Computed properties of RuFe4 (Fmmm)

The starting structure is that of Fe (Im-3m), with 1/5 of the Fe replaced by Ru in one ordered arrangement.

Structure relaxed by PBEsol in the program VASP. Relaxed separately: the machine-learned potential MACE-MPA-0.

Computing times, on virtual CPUs of a shared server
Method | k-points | One run
PBEsol (VASP) | 16×16×16 | 4.4 min on 16 CPUs
MACE-MPA-0 | n/a | under 1 s on 1 CPU
One run is the wall time to compute the 5-atom cell from scratch, at fixed geometry with those k-points, plus any analysis of its bands, orbitals and charges, which differs between methods.

A machine-learned potential finds that this structure, once disturbed, distorts and gains at least 15 meV per atom. The density of states is a broadened average over interpolated bands, and can be 20% or more from the value at the Fermi level itself. The spins were started parallel, and another order may lie lower. The k-mesh alone can make changes of about 3% in the density of states, so its trend here is hardly resolved.

The crystal is orthorhombic (Fmmm). Its primitive cell in POSCAR format:
RuFe4
1.0
0 1.4084 2.069
0 -1.4084 2.069
10.0401 1.4084 0
Fe Ru
4 1
Direct
0.3953 0.6047 0.2094
0.7988 0.2012 0.4023
0.2012 0.7988 0.5977
0.6047 0.3953 0.7906
0 0 0

Formation energy (eV/atom): PBEsol gives 0.139, MACE-MPA-0 gives 0.114
Spin moment per atom (μB): PBEsol gives 1.96
Volume per atom (Å³): PBEsol gives 11.70, MACE-MPA-0 gives 12.49
Bulk modulus (GPa): MACE-MPA-0 gives 208
Density of states at E_F (states/eV per atom): PBEsol gives 0.98

It has no band gap in PBEsol, and the states at the Fermi level are mainly Fe d and Ru d.

At 0 K, MACE-MPA-0 finds it unstable, with imaginary vibration at the zone centre (down to 27i cm⁻¹). In PBEsol it is unstable against its elements.